Relaxed structures: Y3Pd4Ga4

In Y3Pd4Ga4, a fraction x of the Pd atoms was replaced by Cu. Every composition used one cell of 11 atoms with 4 of these sites, and the atoms and the lattice relaxed.

Y3Pd4Ga4 (Immm), relaxed in PBEsol (GPAW):
{"group": "Immm", "cell": {"a": 4.12, "b": 7.02, "c": 14.079}, "sites": [["Ga", "8l", 0, 0.3006, 0.327], ["Pd", "4h", 0, 0.1976, 0.5], ["Pd", "4i", 0, 0, 0.2133], ["Y", "2a", 0, 0, 0], ["Y", "4j", 0, 0.5, 0.1262]]}

Y3CuPd3Ga4 (Imm2), relaxed in PBEsol (GPAW):
{"group": "Imm2", "cell": {"a": 4.177, "b": 14.007, "c": 6.89}, "sites": [["Cu", "2b", 0, 0.5, 0.8134], ["Ga", "4d", 0, 0.3278, 0.3013], ["Ga", "4d", 0, 0.3323, 0.6978], ["Pd", "2b", 0, 0.5, 0.1917], ["Pd", "4d", 0, 0.2128, 0.9991], ["Y", "2a", 0, 0, 0.9998], ["Y", "4d", 0, 0.1278, 0.4994]]}

Y3Cu2Pd2Ga4 (Cm), relaxed in PBEsol (GPAW):
{"group": "Cm", "cell": {"a": 15.593, "b": 4.109, "c": 6.858, "beta": 115.49}, "sites": [["Cu", "2a", 0.0008, 0.5, 0.3127], ["Cu", "2a", 0.2162, 0, 0.2157], ["Ga", "2a", 0.1687, 0.5, 0.3607], ["Ga", "2a", 0.1722, 0.5, 0.9814], ["Ga", "2a", 0.3262, 0, 0.6223], ["Ga", "2a", 0.3311, 0, 0.0307], ["Pd", "2a", 0.0011, 0.5, 0.6948], ["Pd", "2a", 0.2853, 0.5, 0.7842], ["Y", "2a", 0.0004, 0, 0.0004], ["Y", "2a", 0.1258, 0, 0.6274], ["Y", "2a", 0.3722, 0.5, 0.3696]]}

Y3Cu3PdGa4 (Imm2), relaxed in PBEsol (GPAW):
{"group": "Imm2", "cell": {"a": 4.057, "b": 14.117, "c": 6.816}, "sites": [["Cu", "2b", 0, 0.5, 0.1906], ["Cu", "4d", 0, 0.218, 0.0003], ["Ga", "4d", 0, 0.3266, 0.694], ["Ga", "4d", 0, 0.33, 0.307], ["Pd", "2b", 0, 0.5, 0.8048], ["Y", "2a", 0, 0, 0.0007], ["Y", "4d", 0, 0.1257, 0.5006]]}

Y3Cu4Ga4 (Immm), relaxed in PBEsol (GPAW):
{"group": "Immm", "cell": {"a": 4.105, "b": 6.728, "c": 13.959}, "sites": [["Cu", "4h", 0, 0.185, 0.5], ["Cu", "4i", 0, 0, 0.2176], ["Ga", "8l", 0, 0.3071, 0.3317], ["Y", "2a", 0, 0, 0], ["Y", "4j", 0, 0.5, 0.1269]]}
